Relaxed structures: Sn3TeSe5

Biaxial strain was applied to Sn3TeSe5 in the (0001) plane. Positive strain is tensile. The atoms and the rest of the lattice relaxed, so that the only stress is the imposed one.

Sn3TeSe5 (R3), relaxed in r2SCAN+rVV10 (our DFT code):
{"group": "R3", "cell": {"a": 6.712, "c": 19.005}, "sites": [["Se", "3a", 0, 0, 0.2522], ["Se", "3a", 0, 0, 0.586], ["Se", "9b", 0.0013, 0.3365, 0.7505], ["Sn", "9b", 0.0002, 0.6609, 0.0013], ["Te", "3a", 0, 0, 0.9066]]}

Sn3TeSe5 (R3), relaxed in rVV10 (our DFT code):
{"group": "R3", "cell": {"a": 6.907, "c": 18.386}, "sites": [["Se", "3a", 0, 0, 0.2473], ["Se", "3a", 0, 0, 0.5817], ["Se", "9b", 0.0012, 0.3376, 0.7553], ["Sn", "9b", 0.0005, 0.6598, 0.0012], ["Te", "3a", 0, 0, 0.9013]]}

Sn3TeSe5 (R3), relaxed in LDA (VASP):
{"group": "R3", "cell": {"a": 6.681, "c": 17.885}, "sites": [["Se", "3a", 0, 0, 0.2478], ["Se", "3a", 0, 0, 0.9135], ["Se", "9b", 0.0017, 0.3379, 0.4227], ["Sn", "9b", 0.0004, 0.6604, 0.668], ["Te", "3a", 0, 0, 0.5668]]}

Sn3TeSe5 (R3), relaxed in optPBE-vdW (VASP):
{"group": "R3", "cell": {"a": 6.854, "c": 19.178}, "sites": [["Se", "3a", 0, 0, 0.082], ["Se", "3a", 0, 0, 0.7481], ["Se", "9b", 0.0031, 0.3345, 0.9153], ["Sn", "9b", 0.0064, 0.6728, 0.6654], ["Te", "3a", 0, 0, 0.4277]]}

Sn3TeSe5 (R3), relaxed in r2SCAN+rVV10+SOC (our DFT code):
{"group": "R3", "cell": {"a": 6.715, "c": 19.0}, "sites": [["Se", "3a", 0, 0, 0.0812], ["Se", "3a", 0, 0, 0.7474], ["Se", "9b", 0.003, 0.3345, 0.9162], ["Sn", "9b", 0.0063, 0.6728, 0.6654], ["Te", "3a", 0, 0, 0.4267]]}

Sn3TeSe5 (R3), -1.5% biaxial strain in the (0001) plane, relaxed in r2SCAN+rVV10 (our DFT code):
{"group": "R3", "cell": {"a": 6.612, "c": 19.27}, "sites": [["Se", "3a", 0, 0, 0.0809], ["Se", "3a", 0, 0, 0.7472], ["Se", "9b", 0.003, 0.3347, 0.9164], ["Sn", "9b", 0.0053, 0.6719, 0.6654], ["Te", "3a", 0, 0, 0.4265]]}

Sn3TeSe5 (R3), -1.5% biaxial strain in the (0001) plane, relaxed in rVV10 (our DFT code):
{"group": "R3", "cell": {"a": 6.804, "c": 18.731}, "sites": [["Se", "3a", 0, 0, 0.0853], ["Se", "3a", 0, 0, 0.7511], ["Se", "9b", 0.004, 0.3346, 0.9121], ["Sn", "9b", 0.0065, 0.6728, 0.6654], ["Te", "3a", 0, 0, 0.4313]]}

Sn3TeSe5 (R3), -1.5% biaxial strain in the (0001) plane, relaxed in LDA (VASP):
{"group": "R3", "cell": {"a": 6.58, "c": 18.233}, "sites": [["Se", "3a", 0, 0, 0.2475], ["Se", "3a", 0, 0, 0.5817], ["Se", "9b", 0.0017, 0.3376, 0.7553], ["Sn", "9b", 0.0004, 0.6612, 0.0013], ["Te", "3a", 0, 0, 0.9008]]}

Sn3TeSe5 (R3), -1.5% biaxial strain in the (0001) plane, relaxed in r2SCAN+rVV10+SOC (our DFT code):
{"group": "R3", "cell": {"a": 6.614, "c": 19.268}, "sites": [["Se", "3a", 0, 0, 0.0806], ["Se", "3a", 0, 0, 0.4143], ["Se", "9b", 0.0029, 0.3346, 0.2497], ["Sn", "9b", 0.0055, 0.672, 0.9987], ["Te", "3a", 0, 0, 0.7599]]}

Sn3TeSe5 (R3), -0.75% biaxial strain in the (0001) plane, relaxed in r2SCAN+rVV10 (our DFT code):
{"group": "R3", "cell": {"a": 6.662, "c": 19.139}, "sites": [["Se", "3a", 0, 0, 0.2523], ["Se", "3a", 0, 0, 0.5861], ["Se", "9b", 0.0013, 0.3364, 0.7503], ["Sn", "9b", 0.0002, 0.6612, 0.0013], ["Te", "3a", 0, 0, 0.9068]]}

Sn3TeSe5 (R3), -0.75% biaxial strain in the (0001) plane, relaxed in rVV10 (our DFT code):
{"group": "R3", "cell": {"a": 6.856, "c": 18.562}, "sites": [["Se", "3a", 0, 0, 0.2477], ["Se", "3a", 0, 0, 0.582], ["Se", "9b", 0.0012, 0.3375, 0.7549], ["Sn", "9b", 0.0004, 0.6602, 0.0013], ["Te", "3a", 0, 0, 0.9017]]}

Sn3TeSe5 (R3), -0.75% biaxial strain in the (0001) plane, relaxed in LDA (VASP):
{"group": "R3", "cell": {"a": 6.63, "c": 18.067}, "sites": [["Se", "3a", 0, 0, 0.5805], ["Se", "3a", 0, 0, 0.9148], ["Se", "9b", 0.0017, 0.3377, 0.089], ["Sn", "9b", 0.0004, 0.6608, 0.3347], ["Te", "3a", 0, 0, 0.2338]]}

Sn3TeSe5 (R3), -0.75% biaxial strain in the (0001) plane, relaxed in r2SCAN+rVV10+SOC (our DFT code):
{"group": "R3", "cell": {"a": 6.665, "c": 19.138}, "sites": [["Se", "3a", 0, 0, 0.2527], ["Se", "3a", 0, 0, 0.9189], ["Se", "9b", 0.0012, 0.3363, 0.417], ["Sn", "9b", 0.0001, 0.661, 0.668], ["Te", "3a", 0, 0, 0.5734]]}

Sn3TeSe5 (R3), +0.75% biaxial strain in the (0001) plane, relaxed in r2SCAN+rVV10 (our DFT code):
{"group": "R3", "cell": {"a": 6.763, "c": 18.857}, "sites": [["Se", "3a", 0, 0, 0.5853], ["Se", "3a", 0, 0, 0.9192], ["Se", "9b", 0.0012, 0.3366, 0.084], ["Sn", "9b", 0.0003, 0.6607, 0.3346], ["Te", "3a", 0, 0, 0.2399]]}

Sn3TeSe5 (R3), +0.75% biaxial strain in the (0001) plane, relaxed in rVV10 (our DFT code):
{"group": "R3", "cell": {"a": 6.959, "c": 18.147}, "sites": [["Se", "3a", 0, 0, 0.2467], ["Se", "3a", 0, 0, 0.581], ["Se", "9b", 0.0014, 0.3378, 0.756], ["Sn", "9b", 0.0004, 0.6591, 0.0013], ["Te", "3a", 0, 0, 0.9005]]}

Sn3TeSe5 (R3), +0.75% biaxial strain in the (0001) plane, relaxed in LDA (VASP):
{"group": "R3", "cell": {"a": 6.73, "c": 17.697}, "sites": [["Se", "3a", 0, 0, 0.2464], ["Se", "3a", 0, 0, 0.5808], ["Se", "9b", 0.0018, 0.338, 0.7564], ["Sn", "9b", 0.0005, 0.66, 0.0013], ["Te", "3a", 0, 0, 0.8996]]}

Sn3TeSe5 (R3), +0.75% biaxial strain in the (0001) plane, relaxed in r2SCAN+rVV10+SOC (our DFT code):
{"group": "R3", "cell": {"a": 6.765, "c": 18.854}, "sites": [["Se", "3a", 0, 0, 0.4142], ["Se", "3a", 0, 0, 0.7481], ["Se", "9b", 0.0031, 0.3344, 0.5827], ["Sn", "9b", 0.0066, 0.673, 0.3321], ["Te", "3a", 0, 0, 0.0935]]}

Sn3TeSe5 (R3), +1.5% biaxial strain in the (0001) plane, relaxed in r2SCAN+rVV10 (our DFT code):
{"group": "R3", "cell": {"a": 6.813, "c": 18.7}, "sites": [["Se", "3a", 0, 0, 0.2517], ["Se", "3a", 0, 0, 0.5857], ["Se", "9b", 0.0011, 0.3366, 0.7508], ["Sn", "9b", 0.0003, 0.6603, 0.0012], ["Te", "3a", 0, 0, 0.9063]]}

Sn3TeSe5 (R3), +1.5% biaxial strain in the (0001) plane, relaxed in rVV10 (our DFT code):
{"group": "R3", "cell": {"a": 7.011, "c": 17.949}, "sites": [["Se", "3a", 0, 0, 0.2473], ["Se", "3a", 0, 0, 0.9129], ["Se", "9b", 0.0013, 0.3378, 0.4232], ["Sn", "9b", 0.0005, 0.6587, 0.6679], ["Te", "3a", 0, 0, 0.5666]]}

Sn3TeSe5 (R3), +1.5% biaxial strain in the (0001) plane, relaxed in LDA (VASP):
{"group": "R3", "cell": {"a": 6.781, "c": 17.462}, "sites": [["Se", "3a", 0, 0, 0.5791], ["Se", "3a", 0, 0, 0.9136], ["Se", "9b", 0.0018, 0.3382, 0.0904], ["Sn", "9b", 0.0005, 0.6596, 0.3346], ["Te", "3a", 0, 0, 0.2321]]}

Sn3TeSe5 (R3), +1.5% biaxial strain in the (0001) plane, relaxed in optPBE-vdW (VASP):
{"group": "R3", "cell": {"a": 6.958, "c": 18.809}, "sites": [["Se", "3a", 0, 0, 0.0821], ["Se", "3a", 0, 0, 0.4161], ["Se", "9b", 0.0032, 0.3343, 0.2479], ["Sn", "9b", 0.0072, 0.6735, 0.9988], ["Te", "3a", 0, 0, 0.7618]]}

Sn3TeSe5 (R3), +1.5% biaxial strain in the (0001) plane, relaxed in r2SCAN+rVV10+SOC (our DFT code):
{"group": "R3", "cell": {"a": 6.816, "c": 18.699}, "sites": [["Se", "3a", 0, 0, 0.585], ["Se", "3a", 0, 0, 0.919], ["Se", "9b", 0.001, 0.3365, 0.0842], ["Sn", "9b", 0.0003, 0.66, 0.3346], ["Te", "3a", 0, 0, 0.2396]]}

Sn3TeSe5 (R3), +1.5% biaxial strain in the (0001) plane, other dimensions held, relaxed in r2SCAN+rVV10 (our DFT code):
{"group": "R3", "cell": {"a": 6.813, "c": 19.009}, "sites": [["Se", "3a", 0, 0, 0.253], ["Se", "3a", 0, 0, 0.5869], ["Se", "9b", 0.0011, 0.3363, 0.7496], ["Sn", "9b", 0.0003, 0.6605, 0.0012], ["Te", "3a", 0, 0, 0.9076]]}

Sn3TeSe5 (R3), +1.5% biaxial strain in the (0001) plane, other dimensions held, relaxed in rVV10 (our DFT code):
{"group": "R3", "cell": {"a": 7.011, "c": 18.384}, "sites": [["Se", "3a", 0, 0, 0.2491], ["Se", "3a", 0, 0, 0.9148], ["Se", "9b", 0.0013, 0.3373, 0.4213], ["Sn", "9b", 0.0004, 0.6591, 0.6679], ["Te", "3a", 0, 0, 0.5685]]}

Sn3TeSe5 (R3), +1.5% biaxial strain in the (0001) plane, other dimensions held, relaxed in LDA (VASP):
{"group": "R3", "cell": {"a": 6.781, "c": 17.885}, "sites": [["Se", "3a", 0, 0, 0.5811], ["Se", "3a", 0, 0, 0.9154], ["Se", "9b", 0.0017, 0.3376, 0.0885], ["Sn", "9b", 0.0005, 0.66, 0.3346], ["Te", "3a", 0, 0, 0.2342]]}

Sn3TeSe5 (R3), +1.5% biaxial strain in the (0001) plane, other dimensions held, relaxed in r2SCAN+rVV10+SOC (our DFT code):
{"group": "R3", "cell": {"a": 6.816, "c": 19.001}, "sites": [["Se", "3a", 0, 0, 0.5863], ["Se", "3a", 0, 0, 0.9201], ["Se", "9b", 0.0011, 0.3362, 0.083], ["Sn", "9b", 0.0002, 0.6602, 0.3346], ["Te", "3a", 0, 0, 0.2409]]}
